Relaxed structures: BeZn3S4

In BeZn3S4, every Zn atom was replaced by Mg or Hg. Each began in the structure of BeZn3S4, and the atoms and the lattice relaxed within its symmetry.

BeZn3S4 (P-43m), relaxed in HSEsol (VASP):
{"group": "P-43m", "cell": {"a": 5.229}, "sites": [["Be", "1a", 0, 0, 0], ["S", "4e", 0.235, 0.235, 0.235], ["Zn", "3c", 0, 0.5, 0.5]]}

BeMg3S4 (P-43m), relaxed in HSE06 (VASP):
{"group": "P-43m", "cell": {"a": 5.456}, "sites": [["Be", "1a", 0, 0, 0], ["Mg", "3c", 0, 0.5, 0.5], ["S", "4e", 0.2287, 0.2287, 0.2287]]}

BeMg3S4 (P-43m), relaxed in PBEsol (VASP):
{"group": "P-43m", "cell": {"a": 5.446}, "sites": [["Be", "1a", 0, 0, 0], ["Mg", "3c", 0, 0.5, 0.5], ["S", "4e", 0.2279, 0.2279, 0.2279]]}

BeMg3S4 (P-43m), relaxed in LDA (GPAW):
{"group": "P-43m", "cell": {"a": 5.396}, "sites": [["Be", "1a", 0, 0, 0], ["Mg", "3c", 0, 0.5, 0.5], ["S", "4e", 0.2281, 0.2281, 0.2281]]}

BeMg3S4 (P-43m), relaxed in HSEsol (VASP):
{"group": "P-43m", "cell": {"a": 5.428}, "sites": [["Be", "1a", 0, 0, 0], ["Mg", "3c", 0, 0.5, 0.5], ["S", "4e", 0.2285, 0.2285, 0.2285]]}

BeHg3S4 (P-43m), relaxed in HSEsol (VASP):
{"group": "P-43m", "cell": {"a": 5.589}, "sites": [["Be", "1a", 0, 0, 0], ["Hg", "3c", 0, 0.5, 0.5], ["S", "4e", 0.22, 0.22, 0.22]]}
